Crystal record: YSc3Al4Sn4 (Cm)

YSc3Al4Sn4 was derived from ScAlGe (Cmcm) by replacing 25% of the Sc by Y in an ordered pattern, then replacing Ge by Sn.

Our DFT code relaxed the cell in r2SCAN, with our DFT code's soft PAW datasets, plane waves to 500 eV, Gaussian smearing of 0.1 eV. A copy was also relaxed with the hybrid HSE06 (our DFT code) and PBEsol (our DFT code).

Computing times, on virtual CPUs of a shared AMD EPYC server
Method | k-points | One run
r2SCAN (our DFT code) | 6×5×5 | 2.3 min on 1 CPU
PBEsol (our DFT code) | 6×5×5 | 72 s on 1 CPU
r2SCAN+rVV10 (VASP) | 6×5×5 | not given
HSE06 (our DFT code) | 6×5×5 | 98 s on 6 CPUs
One run is the wall time to compute the 12-atom cell from scratch, at fixed geometry with those k-points, plus any analysis of its bands, orbitals and charges, which differs between methods.

HSE06 tends to make a metal's bands too wide and its moments too large, so a GGA is often nearer to measurement. The density of states is a broadened average over interpolated bands, and can be 20% or more from the value at the Fermi level itself.

data_YSc3Al4Sn4
_symmetry_space_group_name_H-M 'Cm'
_symmetry_Int_Tables_number 8
_cell_length_a 8.267
_cell_length_b 11.76
_cell_length_c 5.775
_cell_angle_alpha 90
_cell_angle_beta 110.95
_cell_angle_gamma 90
loop_
_atom_site_label
_atom_site_fract_x
_atom_site_fract_y
_atom_site_fract_z
Al1 0.3732 0.3759 0.9882
Al2 0.3747 0.1281 0.002
Y1 0.7125 0 0.3459
Sc1 0.2051 0 0.3237
Sc2 0.0428 0.2508 0.6715
Sn1 0.551 0 0.7461
Sn2 0.0718 0 0.7455
Sn3 0.1891 0.2457 0.2576

Property | Method and value
Formation energy (eV/atom) | r2SCAN gives −0.464, HSE06 gives −0.477, PBEsol gives −0.480
Volume per atom (Å³) | r2SCAN gives 21.85, HSE06 gives 21.82, PBEsol gives 21.32
Bulk modulus (GPa) | PBEsol gives 75
Density of states within 0.4 eV of E_F (states/eV per atom) | r2SCAN gives 0.38, HSE06 gives 0.33, PBEsol gives 0.42
Shear modulus (GPa) | PBEsol gives 33

It has no band gap in r2SCAN, and the states at the Fermi level are mainly Sc d and Sn p. It has none in HSE06 either. r2SCAN-L in the program VASP has no result, as it failed a test of convergence.

At 0 K, r2SCAN finds no imaginary vibration at the zone centre, though the machine-learned potential SevenNet-0 finds almost no stiffness against one strain.